Crystal record: Ag2CdHgAs2S6 (P1)

This crystal was modelled from AgHgAsS3 (Cc) by replacing 50% of the Hg by Cd in an ordered pattern.

How was it computed?
The geometry is from r2SCAN (VASP, 450 eV cutoff). Single-point runs followed with the hybrid HSE06 (VASP). Values from PBEsol (VASP) follow a separate relaxation.

Computing times, on virtual CPUs of a shared Intel Xeon server
Method | k-points | One run
r2SCAN (VASP) | 5×5×4 | not given
r2SCAN (GPAW) | 5×5×4 | 8.9 min on 8 CPUs
PBEsol (VASP) | 5×5×4 | not given
r2SCAN+D3(BJ) (GPAW) | 5×5×4 | 10 min on 8 CPUs
HSE06 (VASP) | 3×3×2 | not given
One run is the wall time to compute the 12-atom cell from scratch, at fixed geometry with those k-points, plus any analysis of its bands, orbitals and charges, which differs between methods.

Spin-orbit coupling is left out of the properties listed below, though the crystal holds Hg. The formation energy's elemental references include the S8 molecule.

Where are the atoms?
The crystal is triclinic, P1 (No. 1), with a = 6.593 Å, b = 6.595 Å, c = 7.799 Å, α = 101.6°, β = 102.0°, γ = 119.0°. Its sites are S (0.234, 0.985, 0.065), (0.987, 0.233, 0.564), (0.253, 0.819, 0.520), (0.587, 0.565, 0.580), (0.564, 0.585, 0.085), (0.821, 0.250, 0.023); As (0.624, 0.335, 0.213), (0.333, 0.621, 0.708); Ag (0.972, 0.018, 0.252), (0.027, 0.970, 0.747); Cd (0.262, 0.655, 0.195); Hg (0.655, 0.282, 0.712). Cd has 4 S at 2.52 to 2.65 Å; Ag has 4 S at 2.51 to 2.89 Å; Hg has 4 S at 2.47 to 2.80 Å.

What is known of its stability?
At 0 K, the machine-learned potential PET-OMat-S finds no imaginary vibration in a supercell of 48 atoms.

What does the calculation predict?
Property | r2SCAN | HSE06 | PBEsol
Band gap (eV) | 1.64 | 2.26 | 1.23
Formation energy (eV/atom) | −0.288 | n/a | −0.216
Volume per atom (Å³) | 22.62 | n/a | 21.45
Harmonic-mean electron mass (m_e) | 0.520 | n/a | 0.498
Harmonic-mean hole mass (m_e) | 1.07 | n/a | n/a

In r2SCAN the gap is indirect; the valence edge is mainly S p and Ag d.